Relaxed structures: Ta3B2Si

In Ta3B2Si, a fraction x of the Si atoms was replaced by Al. Every composition used one cell of 12 atoms with 2 of these sites, and the atoms and the lattice relaxed.

Ta3B2Si (C2/m), relaxed in LDA (VASP):
{"group": "C2/m", "cell": {"a": 5.624, "b": 3.24, "c": 8.716, "beta": 90.02}, "sites": [["B", "4i", 0.1669, 0.5, 0.1513], ["Si", "2c", 0, 0, 0.5], ["Ta", "2a", 0, 0, 0], ["Ta", "4i", 0.166, 0.5, 0.7115]]}

Ta3B2Al (C2/m), relaxed in LDA (VASP):
{"group": "C2/m", "cell": {"a": 5.512, "b": 3.18, "c": 9.442, "beta": 90.02}, "sites": [["Al", "2c", 0, 0, 0.5], ["B", "4i", 0.1666, 0.5, 0.8577], ["Ta", "2a", 0, 0, 0], ["Ta", "4i", 0.1668, 0.5, 0.2689]]}
